Relaxed structures: Ge9Si5

In Ge9Si5, every Si atom was replaced by C or Sn. Each began in the structure of Ge9Si5, and the atoms and the lattice relaxed within its symmetry.

Ge9Si5 (R3m), relaxed in r2SCAN:
{"group": "R3m", "cell": {"a": 3.948, "c": 67.66}, "sites": [["Ge", "3a", 0, 0, 0.1438], ["Ge", "3a", 0, 0, 0.2491], ["Ge", "3a", 0, 0, 0.3937], ["Ge", "3a", 0, 0, 0.43], ["Ge", "3a", 0, 0, 0.5353], ["Ge", "3a", 0, 0, 0.6784], ["Ge", "3a", 0, 0, 0.7146], ["Ge", "3a", 0, 0, 0.963], ["Ge", "3a", 0, 0, 0.9993], ["Si", "3a", 0, 0, 0.1083], ["Si", "3a", 0, 0, 0.2847], ["Si", "3a", 0, 0, 0.5708], ["Si", "3a", 0, 0, 0.8222], ["Si", "3a", 0, 0, 0.8569]]}

Ge9C5 (R3m), unstable to distortion according to a learned potential, relaxed in PBEsol:
{"group": "R3m", "cell": {"a": 3.199, "c": 68.888}, "sites": [["C", "3a", 0, 0, 0.1273], ["C", "3a", 0, 0, 0.2663], ["C", "3a", 0, 0, 0.5612], ["C", "3a", 0, 0, 0.833], ["C", "3a", 0, 0, 0.8556], ["Ge", "3a", 0, 0, 0.1558], ["Ge", "3a", 0, 0, 0.2377], ["Ge", "3a", 0, 0, 0.4139], ["Ge", "3a", 0, 0, 0.4506], ["Ge", "3a", 0, 0, 0.5327], ["Ge", "3a", 0, 0, 0.6756], ["Ge", "3a", 0, 0, 0.7179], ["Ge", "3a", 0, 0, 0.9429], ["Ge", "3a", 0, 0, 0.9796]]}

Ge9Sn5 (R3m), relaxed in PBEsol:
{"group": "R3m", "cell": {"a": 4.239, "c": 72.779}, "sites": [["Ge", "3a", 0, 0, 0.0314], ["Ge", "3a", 0, 0, 0.2868], ["Ge", "3a", 0, 0, 0.3207], ["Ge", "3a", 0, 0, 0.4627], ["Ge", "3a", 0, 0, 0.5762], ["Ge", "3a", 0, 0, 0.61], ["Ge", "3a", 0, 0, 0.747], ["Ge", "3a", 0, 0, 0.8605], ["Ge", "3a", 0, 0, 0.9975], ["Sn", "3a", 0, 0, 0.1422], ["Sn", "3a", 0, 0, 0.1811], ["Sn", "3a", 0, 0, 0.4264], ["Sn", "3a", 0, 0, 0.7107], ["Sn", "3a", 0, 0, 0.8968]]}
